Crystal record: Ti10Mn8FeNi (I4/mmm)

This crystal was built from Ti5Mn4Fe (P4/mmm) by replacing 50% of the Fe by Ru in an ordered pattern, then replacing Ru by Ni.

Method
The DFT code relaxed the cell in PBEsol, with the DFT code's soft PAW datasets, plane waves to 420 eV, Gaussian smearing of 0.1 eV. A copy was also relaxed with the machine-learned potential MACE-MPA-0 and r2SCAN.

Computing times, on virtual CPUs of a shared AMD EPYC server
Method | k-points | One run
PBEsol | 7×7×7 | 1.7 min on 1 CPU
r2SCAN | 7×7×7 | 66 s on 2 CPUs
MACE-MPA-0 | n/a | under 1 s on 1 CPU
One run is the wall time to compute the 20-atom cell from scratch, at fixed geometry with those k-points, plus any analysis of its bands, orbitals and charges, which differs between methods.

PBEsol: This metal's shear constants change too much with the k-mesh or smearing to give. The properties listed below are for a state with no moment on Fe, Mn or Ni. The formation energy's elemental references include antiferromagnetic fcc Mn. The density of states is a broadened average over interpolated bands, and can be 20% or more from the value at the Fermi level itself.

Properties
Property | PBEsol | MACE-MPA-0 | r2SCAN
Formation energy (eV/atom) | −0.328 | −0.329 | −0.127
Volume per atom (Å³) | 12.69 | 13.20 | 12.98
Bulk modulus (GPa) | 198 | 165 | n/a
Density of states within 0.4 eV of E_F (states/eV per atom) | 1.06 | n/a | 1.06

It has no band gap in PBEsol, and the states at the Fermi level are mainly Mn d.

Stability
At 0 K, PBEsol finds no imaginary vibration at the zone centre.

Structure
The crystal is tetragonal (I4/mmm). Its primitive cell in extended XYZ format, in Å:
20
Lattice="-2.9402 2.9402 0 -2.9402 -2.9402 0 2.9402 0 14.6784" pbc="T T T"
Ti 0 0 0
Ti -2.94 0 0
Ti 0 0 2.94
Ti -2.94 0 2.94
Ti 0 0 11.739
Ti -2.94 0 11.739
Ti 0 0 5.835
Ti -2.94 0 5.835
Ti 0 0 8.843
Ti -2.94 0 8.843
Mn -1.47 -1.47 1.461
Mn -1.47 1.47 1.462
Mn -1.47 -1.47 13.217
Mn -1.47 1.47 13.217
Mn -1.47 -1.47 4.42
Mn -1.47 1.47 4.419
Mn -1.47 -1.47 10.258
Mn -1.47 1.47 10.26
Ni -1.47 -1.47 7.339
Fe -1.47 1.47 7.339